Relaxed structures: KSnAs

In KSnAs, one Sn atom in 8 was replaced by Ga or Bi. All runs used one cell of 24 atoms, in which the atoms and the lattice relaxed.

Ga substituting for Sn in KSnAs (P63mc), 1 in 8, spin-polarized, relaxed in r2SCAN (VASP):
{"group": "P3m1", "cell": {"a": 8.282, "c": 12.645}, "sites": [["As", "1b", "1/3", "2/3", 0.8279], ["As", "1c", "2/3", "1/3", 0.3311], ["As", "3d", 0.166, 0.3321, 0.3265], ["As", "3d", 0.3268, 0.1634, 0.8193], ["Ga", "1a", 0, 0, 0.7434], ["K", "1b", "1/3", "2/3", 0.5016], ["K", "1c", "2/3", "1/3", 0.9965], ["K", "3d", 0.1661, 0.3322, 0.0043], ["K", "3d", 0.3278, 0.1639, 0.5103], ["Sn", "1a", 0, 0, 0.2224], ["Sn", "3d", 0.0046, 0.5023, 0.7209], ["Sn", "3d", 0.5016, 0.0032, 0.2241]]}

Ga substituting for Sn in KSnAs (P63mc), 1 in 8, spin-polarized, relaxed in PBEsol (VASP) (doubtful):
{"group": "P3m1", "cell": {"a": 8.249, "c": 12.48}, "sites": [["As", "1b", "1/3", "2/3", 0.8281], ["As", "1c", "2/3", "1/3", 0.3318], ["As", "3d", 0.1662, 0.3323, 0.3273], ["As", "3d", 0.3237, 0.1619, 0.8198], ["Ga", "1a", 0, 0, 0.7344], ["K", "1b", "1/3", "2/3", 0.5046], ["K", "1c", "2/3", "1/3", 0.9951], ["K", "3d", 0.1661, 0.3321, 0.0038], ["K", "3d", 0.3277, 0.1639, 0.5115], ["Sn", "1a", 0, 0, 0.2224], ["Sn", "3d", 0.0022, 0.5011, 0.7217], ["Sn", "3d", 0.5017, 0.0033, 0.2235]]}

Bi substituting for Sn in KSnAs (P63mc), 1 in 8, relaxed in r2SCAN (VASP):
{"group": "P3m1", "cell": {"a": 8.358, "c": 12.793}, "sites": [["As", "1b", "1/3", "2/3", 0.8236], ["As", "1c", "2/3", "1/3", 0.3237], ["As", "3d", 0.1662, 0.3323, 0.3266], ["As", "3d", 0.3522, 0.1761, 0.8284], ["Bi", "1a", 0, 0, 0.7372], ["K", "1b", "1/3", "2/3", 0.5028], ["K", "1c", "2/3", "1/3", 0.0182], ["K", "3d", 0.1673, 0.3345, 0.0028], ["K", "3d", 0.3363, 0.1681, 0.5013], ["Sn", "1a", 0, 0, 0.223], ["Sn", "3d", 0.0032, 0.5016, 0.224], ["Sn", "3d", 0.5001, 0.0002, 0.7204]]}

Bi substituting for Sn in KSnAs (P63mc), 1 in 8, relaxed in PBEsol (VASP):
{"group": "P3m1", "cell": {"a": 8.284, "c": 12.725}, "sites": [["As", "1b", "1/3", "2/3", 0.8243], ["As", "1c", "2/3", "1/3", 0.3239], ["As", "3d", 0.1659, 0.3318, 0.3276], ["As", "3d", 0.353, 0.1765, 0.8293], ["Bi", "1a", 0, 0, 0.737], ["K", "1b", "1/3", "2/3", 0.5013], ["K", "1c", "2/3", "1/3", 0.0199], ["K", "3d", 0.1675, 0.3349, 0.0033], ["K", "3d", 0.337, 0.1685, 0.5006], ["Sn", "1a", 0, 0, 0.2222], ["Sn", "3d", 0.0009, 0.5005, 0.719], ["Sn", "3d", 0.004, 0.502, 0.2236]]}
